Relaxed structures: Ca4ZnO5

In Ca4ZnO5, every Ca atom was replaced by Mg, Sr, Cd or Ba. Each began in the structure of Ca4ZnO5, and the atoms and the lattice relaxed within its symmetry.

Mg4ZnO5 (I4/m), relaxed in HSE06:
{"group": "I4/m", "cell": {"a": 6.669, "c": 4.214}, "sites": [["Mg", "8h", 0.1017, 0.2999, 0], ["O", "2a", 0, 0, 0], ["O", "8h", 0.1024, 0.3039, 0.5], ["Zn", "2b", 0, 0, 0.5]]}

Sr4ZnO5 (I4), unstable to distortion according to a learned potential, relaxed in HSE06:
{"group": "I4", "cell": {"a": 7.83, "c": 5.166}, "sites": [["O", "2a", 0, 0, 0.0644], ["O", "8c", 0.0909, 0.2814, 0.5046], ["Sr", "8c", 0.1031, 0.2956, 0.9968], ["Zn", "2a", 0, 0, 0.4455]]}

Sr4ZnO5 (I4), unstable to distortion according to a learned potential, relaxed in PBEsol:
{"group": "I4", "cell": {"a": 7.789, "c": 5.132}, "sites": [["O", "2a", 0, 0, 0.0646], ["O", "8c", 0.0916, 0.2827, 0.5047], ["Sr", "8c", 0.1021, 0.2954, 0.996], ["Zn", "2a", 0, 0, 0.4476]]}

Sr4ZnO5 (I4), unstable to distortion according to a learned potential, relaxed in r2SCAN:
{"group": "I4", "cell": {"a": 7.837, "c": 5.165}, "sites": [["O", "2a", 0, 0, 0.0659], ["O", "8c", 0.0909, 0.2814, 0.5043], ["Sr", "8c", 0.1022, 0.2953, 0.9963], ["Zn", "2a", 0, 0, 0.4469]]}

Cd4ZnO5 (I4), relaxed in PBEsol:
{"group": "I4", "cell": {"a": 7.268, "c": 4.657}, "sites": [["Cd", "8c", 0.0984, 0.2977, 0.9994], ["O", "2a", 0, 0, 0.022], ["O", "8c", 0.088, 0.2818, 0.503], ["Zn", "2a", 0, 0, 0.4834]]}

Cd4ZnO5 (I4), relaxed in r2SCAN:
{"group": "I4", "cell": {"a": 7.287, "c": 4.674}, "sites": [["Cd", "8c", 0.0986, 0.2977, 0.9996], ["O", "2a", 0, 0, 0.022], ["O", "8c", 0.0884, 0.2822, 0.503], ["Zn", "2a", 0, 0, 0.4829]]}

Ba4ZnO5 (I4), unstable to distortion according to a learned potential, relaxed in PBEsol:
{"group": "I4", "cell": {"a": 8.005, "c": 5.851}, "sites": [["Ba", "8c", 0.108, 0.2942, 0.9634], ["O", "2a", 0, 0, 0.1126], ["O", "8c", 0.0849, 0.2703, 0.5262], ["Zn", "2a", 0, 0, 0.4443]]}

Sr4ZnO5 (I4), held on the lattice of Ca4ZnO5, relaxed in HSE06:
{"group": "I4", "cell": {"a": 7.39, "c": 4.784}, "sites": [["O", "2a", 0, 0, 0.0449], ["O", "8c", 0.0913, 0.275, 0.503], ["Sr", "8c", 0.0955, 0.2964, 0.9972], ["Zn", "2a", 0, 0, 0.4692]]}

Sr4ZnO5 (I4), held on the lattice of Ca4ZnO5, relaxed in r2SCAN:
{"group": "I4", "cell": {"a": 7.385, "c": 4.775}, "sites": [["O", "2a", 0, 0, 0.046], ["O", "8c", 0.0916, 0.2738, 0.5028], ["Sr", "8c", 0.0942, 0.2967, 0.9968], ["Zn", "2a", 0, 0, 0.4709]]}
